Computed properties of KMgCuO2 (P2/c)

This crystal was built from KMgCuS2 (P2/c) by replacing S by O.

Method
We optimised the atoms and lattice with plane-wave PBEsol in VASP, keeping the symmetry. We then ran the hybrid HSE06 (VASP), r2SCAN (GPAW) and the hybrid DD-PBE0 (VASP) on the result.

Computing times, on virtual CPUs of a shared Intel Xeon server
Method | k-points | One run
PBEsol (VASP) | 5×6×5 | not given
r2SCAN (GPAW) | 5×6×5 | 7.7 min on 8 CPUs
HSE06 (VASP) | 3×3×3 | not given
DD-PBE0 (VASP) | 3×3×3 | not given
One run is the wall time to compute the 10-atom cell from scratch, at fixed geometry with those k-points, plus any analysis of its bands, orbitals and charges, which differs between methods. One run of DD-PBE0 (VASP) leaves out the run for its permittivity.

DD-PBE0 is a dielectric-dependent global hybrid on PBE, whose share of exact exchange is 1/ε∞. By the cell's electronic permittivity in PBEsol, 1/ε∞ is 27.6%.

Structure
{"space_group": "P2/c (No. 13)", "abc_angstrom": [5.945, 4.861, 5.605], "angles": [90, 101.27, 90], "sites": [["Mg", "2f", 0.5, 0.0108, 0.75], ["O", "4g", 0.6845, 0.1947, 0.5332], ["K", "2e", 0, 0.26, 0.25], ["Cu", "2b", 0.5, 0.5, 0]]}

Mg has 4 O at 2.00 to 2.01 Å.

Properties
Property | Method and value
Band gap (eV) | PBEsol gives 1.51, HSE06 gives 2.82, r2SCAN gives 1.83, DD-PBE0 gives 3.75
Formation energy (eV/atom) | PBEsol gives −1.577
Volume per atom (Å³) | PBEsol gives 15.89
Harmonic-mean electron mass (m_e) | PBEsol gives 0.916, r2SCAN gives 0.912

In PBEsol the gap is nearly direct; the valence edge is mainly Cu d. The machine-learned potential SevenNet-0+D3(BJ) has no result, as it relaxes the parent to another structure.